Relaxed structures: W4Mo

The outermost plane of W on both faces of a (100) film of W4Mo was replaced by Co, Nb or Ru. The film has 10 atoms in its cell. They relaxed, at the in-plane lattice that an earlier step gave it.

A (100) film of W4Mo, about 13 Å thick ({211} on the underlying cubic axes), relaxed in PBEsol (Quantum ESPRESSO):
10
Lattice="4.4587 0 0 0 2.7228 0 0 0 24.5679" pbc="T T F"
W 2.229 1.276 6.682
W 0 2.263 7.758
Mo 2.229 0.486 9.065
W 0 1.367 10.344
W 2.229 2.273 11.657
W 0 0.44 12.911
W 2.229 1.346 14.223
Mo 0 2.227 15.502
W 2.229 0.45 16.809
W 0 1.437 17.886

A (100) film of W4Mo, about 13 Å thick ({211} on the underlying cubic axes), with Co for the outermost W, relaxed in PBEsol (Quantum ESPRESSO):
10
Lattice="4.4587 0 0 0 2.7228 0 0 0 24.2045" pbc="T T F"
Co 2.229 1.44 6.825
W 0 2.402 7.564
Mo 2.229 0.429 8.907
W 0 1.362 10.137
W 2.229 2.261 11.477
W 0 0.452 12.728
W 2.229 1.351 14.068
Mo 0 2.284 15.297
W 2.229 0.311 16.641
Co 0 1.273 17.379

A (100) film of W4Mo, about 13 Å thick ({211} on the underlying cubic axes), with Nb for the outermost W, relaxed in PBEsol (Quantum ESPRESSO):
10
Lattice="4.4587 0 0 0 2.7228 0 0 0 24.2045" pbc="T T F"
Nb 2.229 1.231 6.408
W 0 2.27 7.622
Mo 2.229 0.453 8.876
W 0 1.356 10.176
W 2.229 2.27 11.465
W 0 0.443 12.74
W 2.229 1.357 14.028
Mo 0 2.261 15.329
W 2.229 0.444 16.583
Nb 0 1.482 17.796

A (100) film of W4Mo, about 13 Å thick ({211} on the underlying cubic axes), with Ru for the outermost W, relaxed in PBEsol (Quantum ESPRESSO):
10
Lattice="4.4587 0 0 0 2.7228 0 0 0 24.2045" pbc="T T F"
Ru 2.229 1.514 6.661
W 0 2.448 7.529
Mo 2.229 0.438 8.928
W 0 1.366 10.121
W 2.229 2.263 11.483
W 0 0.45 12.721
W 2.229 1.347 14.083
Mo 0 2.275 15.276
W 2.229 0.266 16.675
Ru 0 1.199 17.544
